Relaxed structures: In5GaN6

One point defect at a time was put into In5GaN6: N vacancy (next to 4 In); H interstitial. The perfect cell has 24 atoms. Its lattice was held, and the atoms relaxed.

A neutral N vacancy (next to 4 In) in In5GaN6 (P2), 24-atom cell, relaxed in r2SCAN (VASP):
23
Lattice="4.9201 0 4.9206 -4.9201 0 4.9206 2.46 -7.3714 0" pbc="T T T"
In 0 0 0.006
N 1.151 -6.234 1.326
N 1.309 -1.137 1.326
In 2.452 -4.952 2.483
In 0.008 -2.419 2.483
N -1.136 -6.238 3.606
N 3.771 -6.237 3.612
N -1.311 -1.135 3.612
N 3.596 -1.133 3.606
In 4.923 -4.966 4.923
In 0.051 -4.942 4.878
In -2.463 -2.406 4.923
In 2.409 -2.429 4.878
In 0 0 4.924
N -1.225 -3.704 6.126
N 3.685 -3.667 6.126
N 1.153 -6.228 6.231
N 1.307 -1.143 6.231
Ga -0.003 -7.363 7.376
In 2.46 -4.947 7.388
In 0 -2.425 7.388
Ga 2.463 -0.008 7.376
N 1.23 -3.686 8.635

A neutral N vacancy (next to 4 In) in In5GaN6 (P2), 24-atom cell, relaxed in PBEsol (VASP) (doubtful: it relaxed to a cell whose proportions differ from the given one's by over 8%):
23
Lattice="4.9055 0 4.9066 -4.9055 0 4.9066 2.4528 -7.352 0" pbc="T T T"
In 0 0 0.007
N 1.148 -6.217 1.324
N 1.305 -1.135 1.324
In 2.441 -4.933 2.478
In 0.012 -2.419 2.478
N -1.13 -6.226 3.594
N 3.756 -6.217 3.602
N -1.303 -1.135 3.602
N 3.583 -1.126 3.594
In 4.908 -4.953 4.909
In 0.049 -4.927 4.863
In -2.455 -2.399 4.909
In 2.404 -2.425 4.863
In 0 0 4.91
N -1.221 -3.693 6.11
N 3.674 -3.659 6.11
N 1.149 -6.21 6.212
N 1.304 -1.142 6.212
Ga -0.006 -7.339 7.353
In 2.453 -4.934 7.367
In -0.001 -2.418 7.367
Ga 2.459 -0.013 7.353
N 1.226 -3.676 8.611

A neutral H interstitial in In5GaN6 (P2), 24-atom cell, relaxed in r2SCAN (VASP):
25
Lattice="4.9201 0 4.9206 -4.9201 0 4.9206 2.46 -7.3714 0" pbc="T T T"
In 0.044 -0.086 0.127
N 1.235 -6.233 1.319
N 1.428 -1.158 1.344
Ga -2.285 -0.08 2.39
In 2.556 -4.966 2.466
In 0.096 -2.459 2.456
N -1.2 -6.379 3.445
N 3.867 -6.251 3.594
N -1.202 -1.149 3.592
N 3.716 -1.122 3.602
N 1.279 -3.751 3.701
In 0.054 -4.988 4.926
In 5.011 -4.984 4.902
In -2.376 -2.4 4.902
In 2.525 -2.418 4.866
In 0.101 -0.007 4.896
N -1.17 -3.709 6.105
N 3.79 -3.667 6.079
N 1.224 -6.252 6.204
N 1.403 -1.152 6.213
In 2.475 -4.821 7.286
In 0.065 -2.43 7.355
Ga -2.366 0 7.389
H 3.036 -6.958 7.848
N 1.294 -3.669 8.626

A neutral H interstitial in In5GaN6 (P2), 24-atom cell, relaxed in PBEsol (VASP) (doubtful: it relaxed to a cell whose proportions differ from the given one's by over 8%):
25
Lattice="4.9055 0 4.9066 -4.9055 0 4.9066 2.4528 -7.352 0" pbc="T T T"
In 0.048 -0.081 0.128
N 1.232 -6.214 1.318
N 1.426 -1.154 1.343
Ga -2.277 -0.079 2.385
In 2.55 -4.951 2.461
In 0.096 -2.451 2.45
N -1.207 -6.369 3.427
N 3.858 -6.233 3.585
N -1.197 -1.144 3.584
N 3.708 -1.117 3.593
N 1.275 -3.74 3.691
In 0.051 -4.976 4.911
In 4.998 -4.969 4.889
In -2.367 -2.392 4.889
In 2.519 -2.411 4.853
In 0.102 -0.005 4.883
N -1.167 -3.698 6.089
N 3.78 -3.656 6.062
N 1.221 -6.235 6.187
N 1.399 -1.148 6.197
In 2.47 -4.807 7.268
In 0.067 -2.424 7.335
Ga -2.357 0.001 7.369
H 3.009 -6.962 7.808
N 1.291 -3.657 8.604
